Pd2CuSn (Pmma)

The starting structure is a calculated one from the Materials Cloud three-dimensional crystals database, as copied in the data set Massive Atomic Diversity.

We optimised the atoms and lattice with plane-wave r2SCAN in VASP, keeping the symmetry. For comparison we relaxed it with PBEsol (Quantum ESPRESSO) and the machine-learned potential PET-MAD-S 1.6.

Computing times, on virtual CPUs of a shared Intel Xeon server
Method | k-points | One run
r2SCAN (VASP) | 4×9×4 | not given
r2SCAN (GPAW) | 4×9×4 | 14 min on 8 CPUs
PBEsol (Quantum ESPRESSO) | 4×9×4 | not given
MS0 (VASP) | 4×9×4 | not given
PET-MAD-S 1.6 | n/a | under 1 s on 1 CPU
One run is the wall time to compute the 16-atom cell from scratch, at fixed geometry with those k-points, plus any analysis of its bands, orbitals and charges, which differs between methods.

The density of states is a broadened average over interpolated bands, and can be 20% or more from the value at the Fermi level itself.

Orthorhombic, Pmma (No. 51), with a = 7.890 Å, b = 3.939 Å, c = 7.953 Å
Cu 2e (1/4, 0, 0.503), 2f (1/4, 1/2, 0.253)
Pd 2e (3/4, 0, 0.002), 2f (1/4, 1/2, 0.739), 4i (0.012, 0, 0.262)
Sn 2b (0, 1/2, 0), 2d (0, 1/2, 1/2)

Method | Formation energy (eV/atom) | Volume per atom (Å³) | Bulk modulus (GPa) | Density of states within 0.4 eV of E_F (states/eV per atom)
r2SCAN | −0.327 | 15.45 | n/a | 0.43
PBEsol | −0.374 | 15.11 | n/a | 0.44
PET-MAD-S 1.6 | −0.326 | 15.48 | 126 | n/a

It has no band gap in r2SCAN.

A sample of this composition has been made, with a cell that fits Pmmm (Evstigneeva and Genkin, 1983).

At 0 K, PET-MAD-S 1.6 finds no imaginary vibration in a supercell of 32 atoms. In r2SCAN another structure, of space group Pmmn, lies 62 meV/atom lower.